Relaxed structures: LiNbO3

A uniaxial stress strained LiNbO3 along [100]. Positive strain is tensile. Indices refer to the conventional cell of the ordered crystal (C2/m). The atoms and the rest of the lattice relaxed, so that the only stress is the imposed one.

LiNbO3 (C2/m), -1.6% uniaxial strain along [100], relaxed in PBEsol (VASP):
{"group": "C2/m", "cell": {"a": 4.94, "b": 9.679, "c": 5.033, "beta": 101.75}, "sites": [["Li", "4h", 0, 0.3389, 0.5], ["Nb", "4g", 0, 0.1549, 0], ["O", "4i", 0.2037, 0, 0.2043], ["O", "8j", 0.2466, 0.2069, 0.7634]]}

LiNbO3 (C2/m), -0.8% uniaxial strain along [100], relaxed in PBEsol (VASP):
{"group": "C2/m", "cell": {"a": 4.979, "b": 9.649, "c": 5.034, "beta": 101.85}, "sites": [["Li", "4h", 0, 0.3385, 0.5], ["Nb", "4g", 0, 0.1556, 0], ["O", "4i", 0.2019, 0, 0.2042], ["O", "8j", 0.2456, 0.207, 0.7634]]}

LiNbO3 (C2/m), +0.8% uniaxial strain along [100], relaxed in PBEsol (VASP):
{"group": "C2/m", "cell": {"a": 5.059, "b": 9.589, "c": 5.041, "beta": 102.11}, "sites": [["Li", "4h", 0, 0.3377, 0.5], ["Nb", "4g", 0, 0.1569, 0], ["O", "4i", 0.1982, 0, 0.2042], ["O", "8j", 0.2434, 0.2073, 0.7633]]}

LiNbO3 (C2/m), +1.6% uniaxial strain along [100], relaxed in PBEsol (VASP):
{"group": "C2/m", "cell": {"a": 5.099, "b": 9.559, "c": 5.046, "beta": 102.28}, "sites": [["Li", "4h", 0, 0.3374, 0.5], ["Nb", "4g", 0, 0.1576, 0], ["O", "4i", 0.1964, 0, 0.2044], ["O", "8j", 0.2421, 0.2075, 0.7633]]}

LiNbO3 (C2/m), +1.6% uniaxial strain along [100], other dimensions held, relaxed in PBEsol (VASP):
{"group": "C2/m", "cell": {"a": 5.102, "b": 9.616, "c": 5.04, "beta": 102.18}, "sites": [["Li", "4h", 0, 0.3369, 0.5], ["Nb", "4g", 0, 0.1572, 0], ["O", "4i", 0.1956, 0, 0.2037], ["O", "8j", 0.2414, 0.2083, 0.7634]]}
